Relaxed structures: Mo3SSe3Te2

One point defect at a time was put into a sheet of Mo3SSe3Te2: Mo vacancy (next to 2 S, 2 Se and 2 Te); Se vacancy (site 2 of 3). The perfect cell has 27 atoms. Its lattice was held, and the atoms relaxed.

A sheet of Mo3SSe3Te2, relaxed in PBEsol (VASP):
27
Lattice="7.4937 6.5224 0 -9.3814 3.2691 0 0 0 16.6599" pbc="T T F"
Te -5.634 3.991 6.499
Te 3.118 3.986 6.499
Te 2.489 7.25 6.499
Se 0.591 1.807 6.63
Se -0.038 5.07 6.63
Se -0.667 8.334 6.63
Se -2.468 2.909 6.68
Se -3.097 6.173 6.68
Se 5.655 6.168 6.68
Mo -1.225 1.456 8.326
Mo -7.593 3.614 8.316
Mo 1.159 3.609 8.316
Mo -1.854 4.72 8.326
Mo 0.53 6.872 8.316
Mo -2.483 7.984 8.326
Mo -4.321 2.552 8.35
Mo -4.95 5.816 8.35
Mo 3.802 5.811 8.35
S 0.601 1.808 9.811
S -0.029 5.072 9.811
S -0.658 8.336 9.811
Se -2.439 2.915 9.995
Se -3.068 6.179 9.995
Se 5.684 6.174 9.995
Te -5.676 3.984 10.189
Te 3.076 3.978 10.189
Te 2.447 7.242 10.189

A neutral Mo vacancy (next to 2 S, 2 Se and 2 Te) in a sheet of Mo3SSe3Te2, 27-atom cell, relaxed in PBEsol (VASP):
26
Lattice="7.4937 6.5224 0 -9.3814 3.2691 0 0 0 16.6599" pbc="T T F"
Te 3.161 4.015 6.463
Te 2.539 7.239 6.463
Se 0.634 1.912 6.649
Se -0.044 5.069 6.607
Se -0.588 8.253 6.649
Se -2.506 2.932 6.669
Te -6.026 3.916 6.733
Se -3.124 6.138 6.669
Se 5.791 6.194 6.741
Mo -1.168 1.566 8.336
Mo -4.343 2.49 8.35
Mo 1.223 3.741 8.324
Mo -1.875 4.716 8.323
Mo -4.994 5.865 8.35
Mo 0.638 6.773 8.324
Mo -2.389 7.903 8.336
Mo 3.861 5.822 8.357
S 0.63 1.932 9.789
S -0.047 5.069 9.837
S -0.585 8.233 9.789
Te -6.088 3.904 9.884
Se -2.483 2.943 10.006
Se -3.099 6.136 10.006
Se 5.817 6.199 9.955
Te 3.116 3.999 10.235
Te 2.492 7.237 10.235

A neutral Se vacancy (site 2 of 3) in a sheet of Mo3SSe3Te2, 27-atom cell, relaxed in PBEsol (VASP):
26
Lattice="7.4937 6.5224 0 -9.3814 3.2691 0 0 0 16.6599" pbc="T T F"
Te -5.635 4.015 6.513
Te 3.126 3.965 6.513
Te 2.479 7.248 6.522
Se -0.061 5.046 6.631
Se -3.086 6.175 6.617
Se -0.698 8.349 6.631
Se 0.601 1.809 6.673
Se -2.444 2.918 6.675
Se 5.681 6.169 6.675
Mo -1.224 1.457 8.347
Mo -4.305 2.583 8.346
Mo -7.593 3.605 8.345
Mo 1.156 3.617 8.345
Mo -1.905 4.751 8.29
Mo -4.863 5.833 8.319
Mo 3.828 5.789 8.346
Mo 0.478 6.862 8.312
Mo -2.52 7.937 8.29
S 0.601 1.808 9.838
S -0.11 5.098 9.808
S -0.724 8.282 9.808
Se -2.45 2.971 9.997
Se 5.695 6.117 9.997
Te -5.608 4.024 10.192
Te 3.154 3.966 10.192
Te 2.441 7.241 10.16
